Relaxed structures: Ti5Ru2C3

One point defect at a time was put into Ti5Ru2C3: C vacancy (site 1 of 2); Ru vacancy; B interstitial. The perfect cell has 40 atoms. Its lattice was held, and the atoms relaxed.

A neutral C vacancy (site 1 of 2) in Ti5Ru2C3 (R-3m), 40-atom cell, relaxed in r2SCAN:
{"group": "R3m", "cell": {"a": 6.02, "c": 46.34}, "sites": [["C", "3a", 0, 0, 0.0001], ["C", "3a", 0, 0, 0.1391], ["C", "9b", 0, 0.5, 0.8612], ["C", "9b", 0.0003, 0.5001, 0], ["C", "9b", 0.1676, 0.3351, 0.4724], ["Ru", "3a", 0, 0, 0.4032], ["Ru", "3a", 0, 0, 0.5953], ["Ru", "9b", 0.0001, 0.5, 0.5967], ["Ru", "9b", 0.0006, 0.5003, 0.4031], ["Ti", "3a", 0, 0, 0.219], ["Ti", "3a", 0, 0, 0.3071], ["Ti", "3a", 0, 0, 0.5003], ["Ti", "3a", 0, 0, 0.6929], ["Ti", "3a", 0, 0, 0.7808], ["Ti", "9b", 0.0003, 0.5002, 0.693], ["Ti", "9b", 0.0107, 0.5054, 0.2211], ["Ti", "9b", 0.1672, 0.3345, 0.6402], ["Ti", "9b", 0.1679, 0.3358, 0.1134], ["Ti", "9b", 0.1711, 0.3422, 0.8326]]}

A neutral C vacancy (site 1 of 2) in Ti5Ru2C3 (R-3m), 40-atom cell, relaxed in PBEsol:
{"group": "R3m", "cell": {"a": 5.962, "c": 46.218}, "sites": [["C", "3a", 0, 0, 0.8608], ["C", "3a", 0, 0, 0], ["C", "9b", 0.0001, 0.5, 0.1389], ["C", "9b", 0.0016, 0.5008, 0.8608], ["C", "9b", 0.1667, 0.3335, 0.3334], ["Ru", "3a", 0, 0, 0.4048], ["Ru", "3a", 0, 0, 0.5967], ["Ru", "9b", 0.0002, 0.5001, 0.5968], ["Ru", "9b", 0.0006, 0.5003, 0.4034], ["Ti", "3a", 0, 0, 0.2191], ["Ti", "3a", 0, 0, 0.3072], ["Ti", "3a", 0, 0, 0.4997], ["Ti", "3a", 0, 0, 0.6928], ["Ti", "3a", 0, 0, 0.7811], ["Ti", "9b", 0.0012, 0.5006, 0.6931], ["Ti", "9b", 0.0021, 0.5011, 0.2198], ["Ti", "9b", 0.0082, 0.5041, 0.5007], ["Ti", "9b", 0.1668, 0.3337, 0.6404], ["Ti", "9b", 0.1716, 0.3432, 0.1124]]}

A neutral Ru vacancy in Ti5Ru2C3 (R-3m), 40-atom cell, relaxed in r2SCAN:
{"group": "R3m", "cell": {"a": 6.02, "c": 46.34}, "sites": [["C", "3a", 0, 0, 0.3622], ["C", "3a", 0, 0, 0.4988], ["C", "3a", 0, 0, 0.6393], ["C", "9b", 0.1667, 0.3335, 0.9726], ["C", "9b", 0.167, 0.3341, 0.8321], ["C", "9b", 0.1672, 0.3343, 0.6958], ["Ru", "3a", 0, 0, 0.9028], ["Ru", "9b", 0.0159, 0.508, 0.0968], ["Ru", "9b", 0.1704, 0.3408, 0.2361], ["Ti", "3a", 0, 0, 0.0011], ["Ti", "3a", 0, 0, 0.1917], ["Ti", "3a", 0, 0, 0.2807], ["Ti", "3a", 0, 0, 0.7204], ["Ti", "3a", 0, 0, 0.806], ["Ti", "9b", 0.1667, 0.3334, 0.6143], ["Ti", "9b", 0.1669, 0.3337, 0.334], ["Ti", "9b", 0.167, 0.3339, 0.5253], ["Ti", "9b", 0.1699, 0.3398, 0.1391], ["Ti", "9b", 0.1701, 0.3402, 0.0539]]}

A neutral Ru vacancy in Ti5Ru2C3 (R-3m), 40-atom cell, relaxed in PBEsol:
{"group": "R3m", "cell": {"a": 5.962, "c": 46.218}, "sites": [["C", "3a", 0, 0, 0.0012], ["C", "3a", 0, 0, 0.1379], ["C", "3a", 0, 0, 0.8606], ["C", "9b", 0, 0.5, 0.8606], ["C", "9b", 0.0005, 0.5003, 0.0012], ["C", "9b", 0.0007, 0.5003, 0.1377], ["Ru", "3a", 0, 0, 0.597], ["Ru", "9b", 0.0034, 0.5017, 0.5971], ["Ru", "9b", 0.1747, 0.3493, 0.7366], ["Ti", "3a", 0, 0, 0.2191], ["Ti", "3a", 0, 0, 0.3083], ["Ti", "3a", 0, 0, 0.499], ["Ti", "3a", 0, 0, 0.6939], ["Ti", "3a", 0, 0, 0.7798], ["Ti", "9b", 0.0001, 0.5001, 0.219], ["Ti", "9b", 0.0003, 0.5001, 0.4993], ["Ti", "9b", 0.0003, 0.5002, 0.3081], ["Ti", "9b", 0.0052, 0.5026, 0.6942], ["Ti", "9b", 0.0057, 0.5028, 0.7795]]}

A neutral B interstitial in Ti5Ru2C3 (R-3m), 40-atom cell, relaxed in r2SCAN:
{"group": "R3m", "cell": {"a": 6.02, "c": 46.34}, "sites": [["B", "3a", 0, 0, 0.938], ["C", "3a", 0, 0, 0.0004], ["C", "3a", 0, 0, 0.1374], ["C", "3a", 0, 0, 0.8606], ["C", "9b", 0.1669, 0.3337, 0.4707], ["C", "9b", 0.167, 0.334, 0.3338], ["C", "9b", 0.1682, 0.3364, 0.1926], ["Ru", "3a", 0, 0, 0.4028], ["Ru", "3a", 0, 0, 0.5971], ["Ru", "9b", 0.1668, 0.3337, 0.736], ["Ru", "9b", 0.1894, 0.3789, 0.9293], ["Ti", "3a", 0, 0, 0.2145], ["Ti", "3a", 0, 0, 0.3096], ["Ti", "3a", 0, 0, 0.4985], ["Ti", "3a", 0, 0, 0.6933], ["Ti", "3a", 0, 0, 0.7792], ["Ti", "9b", 0.002, 0.501, 0.2182], ["Ti", "9b", 0.0021, 0.501, 0.4983], ["Ti", "9b", 0.0021, 0.5011, 0.6931], ["Ti", "9b", 0.0024, 0.5012, 0.3074], ["Ti", "9b", 0.1667, 0.3335, 0.1128]]}

A neutral B interstitial in Ti5Ru2C3 (R-3m), 40-atom cell, relaxed in PBEsol:
{"group": "R3m", "cell": {"a": 5.962, "c": 46.218}, "sites": [["B", "3a", 0, 0, 0.0588], ["C", "3a", 0, 0, 0.1398], ["C", "3a", 0, 0, 0.8626], ["C", "3a", 0, 0, 0.9994], ["C", "9b", 0.0002, 0.5001, 0.8626], ["C", "9b", 0.0003, 0.5002, 0.9995], ["C", "9b", 0.0028, 0.5014, 0.141], ["Ru", "3a", 0, 0, 0.4031], ["Ru", "3a", 0, 0, 0.5972], ["Ru", "9b", 0.0013, 0.5006, 0.5973], ["Ru", "9b", 0.0395, 0.5198, 0.4045], ["Ti", "3a", 0, 0, 0.2208], ["Ti", "3a", 0, 0, 0.3067], ["Ti", "3a", 0, 0, 0.5016], ["Ti", "3a", 0, 0, 0.691], ["Ti", "3a", 0, 0, 0.7855], ["Ti", "9b", 0.0001, 0.5, 0.2205], ["Ti", "9b", 0.1675, 0.335, 0.6404], ["Ti", "9b", 0.1675, 0.3351, 0.1154], ["Ti", "9b", 0.1676, 0.3352, 0.8351], ["Ti", "9b", 0.1687, 0.3374, 0.0256]]}
